Relaxed structures: Zr5Pb3O

In Zr5Pb3O, one O atom in 4 was replaced by N, F or Cl. All runs used one cell of 36 atoms, in which the atoms and the lattice relaxed.

Zr5Pb3O (P63/mcm), relaxed in PBEsol:
{"group": "P6_3/mcm", "cell": {"a": 8.483, "c": 5.773}, "sites": [["O", "2b", 0, 0, 0], ["Pb", "6g", 0, 0.4019, 0.25], ["Zr", "4d", "1/3", "2/3", 0], ["Zr", "6g", 0, 0.2235, 0.75]]}

Zr5Pb3O (P63/mcm), relaxed in HSE03:
{"group": "P6_3/mcm", "cell": {"a": 8.528, "c": 5.808}, "sites": [["O", "2b", 0, 0, 0], ["Pb", "6g", 0, 0.4016, 0.75], ["Zr", "4d", "1/3", "2/3", 0], ["Zr", "6g", 0, 0.2263, 0.25]]}

Zr5Pb3O (P63/mcm), relaxed in HSE06:
{"group": "P6_3/mcm", "cell": {"a": 8.518, "c": 5.799}, "sites": [["O", "2b", 0, 0, 0], ["Pb", "6g", 0, 0.4013, 0.75], ["Zr", "4d", "1/3", "2/3", 0], ["Zr", "6g", 0, 0.2281, 0.25]]}

N substituting for O in Zr5Pb3O (P63/mcm), 1 in 4, relaxed in PBEsol:
{"group": "P-31m", "cell": {"a": 8.486, "c": 11.561}, "sites": [["N", "1a", 0, 0, 0], ["O", "1b", 0, 0, 0.5], ["O", "2e", 0, 0, 0.2555], ["Pb", "6k", 0, 0.4016, 0.3749], ["Pb", "6k", 0, 0.4036, 0.8746], ["Zr", "2c", "1/3", "2/3", 0], ["Zr", "2d", "1/3", "2/3", 0.5], ["Zr", "4h", "1/3", "2/3", 0.2506], ["Zr", "6k", 0, 0.2186, 0.1215], ["Zr", "6k", 0, 0.2243, 0.625]]}

N substituting for O in Zr5Pb3O (P63/mcm), 1 in 4, relaxed in r2SCAN:
{"group": "P-31m", "cell": {"a": 8.555, "c": 11.675}, "sites": [["N", "1a", 0, 0, 0], ["O", "1b", 0, 0, 0.5], ["O", "2e", 0, 0, 0.2556], ["Pb", "6k", 0, 0.4009, 0.3748], ["Pb", "6k", 0, 0.4033, 0.8745], ["Zr", "2c", "1/3", "2/3", 0], ["Zr", "2d", "1/3", "2/3", 0.5], ["Zr", "4h", "1/3", "2/3", 0.2507], ["Zr", "6k", 0, 0.2207, 0.1209], ["Zr", "6k", 0, 0.2261, 0.625]]}

N substituting for O in Zr5Pb3O (P63/mcm), 1 in 4, relaxed in HSE06:
{"group": "P-31m", "cell": {"a": 8.516, "c": 11.616}, "sites": [["N", "1a", 0, 0, 0], ["O", "1b", 0, 0, 0.5], ["O", "2e", 0, 0, 0.2546], ["Pb", "6k", 0, 0.4012, 0.3748], ["Pb", "6k", 0, 0.4038, 0.8745], ["Zr", "2c", "1/3", "2/3", 0], ["Zr", "2d", "1/3", "2/3", 0.5], ["Zr", "4h", "1/3", "2/3", 0.2507], ["Zr", "6k", 0, 0.2226, 0.1207], ["Zr", "6k", 0, 0.2275, 0.6249]]}

F substituting for O in Zr5Pb3O (P63/mcm), 1 in 4, relaxed in PBEsol:
36
Lattice="8.4929 0 -0.0003 -4.2465 7.3551 0.0006 -0.0004 0.0007 11.597" pbc="T T T"
Zr 4.236 2.456 0.009
Zr -0.011 4.908 0.009
F 4.243 7.346 0.005
Pb 5.12 0.004 1.436
Pb 1.671 2.916 1.436
Pb 5.918 4.445 1.437
Zr 1.998 0.003 1.603
Zr 7.478 1.744 1.609
Zr 3.232 5.619 1.603
O 8.482 0.005 2.833
Zr 4.236 2.455 2.895
Zr -0.01 4.907 2.896
Pb 3.42 0.004 4.367
Zr 6.591 0.004 4.381
Zr 0.935 1.642 4.381
Pb 6.767 2.975 4.368
Pb 2.521 4.388 4.367
Zr 5.181 5.722 4.38
O 8.482 0.004 5.807
Zr 4.236 2.456 5.807
Zr -0.01 4.907 5.808
Zr 1.881 0.004 7.233
Pb 5.051 0.004 7.247
Zr 7.537 1.642 7.234
Pb 1.705 2.975 7.247
Pb 5.951 4.388 7.248
Zr 3.29 5.721 7.233
Zr 4.237 2.456 8.719
Zr -0.011 4.907 8.719
O 8.482 0.005 8.78
Zr 6.474 0.003 10.009
Zr 0.994 1.743 10.009
Zr 5.24 5.62 10.012
Pb 3.354 0.004 10.177
Pb 6.801 2.916 10.18
Pb 2.553 4.446 10.178

Cl substituting for O in Zr5Pb3O (P63/mcm), 1 in 4, relaxed in PBEsol:
{"group": "P-31m", "cell": {"a": 8.486, "c": 11.738}, "sites": [["Cl", "1a", 0, 0, 0], ["O", "1b", 0, 0, 0.5], ["O", "2e", 0, 0, 0.26], ["Pb", "6k", 0, 0.3977, 0.8764], ["Pb", "6k", 0, 0.4048, 0.3766], ["Zr", "2c", "1/3", "2/3", 0], ["Zr", "2d", "1/3", "2/3", 0.5], ["Zr", "4h", "1/3", "2/3", 0.2494], ["Zr", "6k", 0, 0.2237, 0.6217], ["Zr", "6k", 0, 0.2393, 0.1428]]}

Cl substituting for O in Zr5Pb3O (P63/mcm), 1 in 4, relaxed in r2SCAN:
{"group": "P-31m", "cell": {"a": 8.566, "c": 11.849}, "sites": [["Cl", "1a", 0, 0, 0], ["O", "1b", 0, 0, 0.5], ["O", "2e", 0, 0, 0.2616], ["Pb", "6k", 0, 0.3956, 0.8765], ["Pb", "6k", 0, 0.4044, 0.3769], ["Zr", "2c", "1/3", "2/3", 0], ["Zr", "2d", "1/3", "2/3", 0.5], ["Zr", "4h", "1/3", "2/3", 0.2492], ["Zr", "6k", 0, 0.226, 0.6227], ["Zr", "6k", 0, 0.2447, 0.1433]]}

Cl substituting for O in Zr5Pb3O (P63/mcm), 1 in 4, relaxed in HSE03:
{"group": "P-31m", "cell": {"a": 8.542, "c": 11.798}, "sites": [["Cl", "1a", 0, 0, 0], ["O", "1b", 0, 0, 0.5], ["O", "2e", 0, 0, 0.2628], ["Pb", "6k", 0, 0.3959, 0.8765], ["Pb", "6k", 0, 0.4045, 0.3767], ["Zr", "2c", "1/3", "2/3", 0], ["Zr", "2d", "1/3", "2/3", 0.5], ["Zr", "4h", "1/3", "2/3", 0.249], ["Zr", "6k", 0, 0.226, 0.623], ["Zr", "6k", 0, 0.2449, 0.1422]]}

Cl substituting for O in Zr5Pb3O (P63/mcm), 1 in 4, relaxed in HSE06:
{"group": "P-31m", "cell": {"a": 8.538, "c": 11.772}, "sites": [["Cl", "1a", 0, 0, 0], ["O", "1b", 0, 0, 0.5], ["O", "2e", 0, 0, 0.2631], ["Pb", "6k", 0, 0.395, 0.8765], ["Pb", "6k", 0, 0.4043, 0.3767], ["Zr", "2c", "1/3", "2/3", 0], ["Zr", "2d", "1/3", "2/3", 0.5], ["Zr", "4h", "1/3", "2/3", 0.2489], ["Zr", "6k", 0, 0.2267, 0.6235], ["Zr", "6k", 0, 0.2471, 0.1416]]}
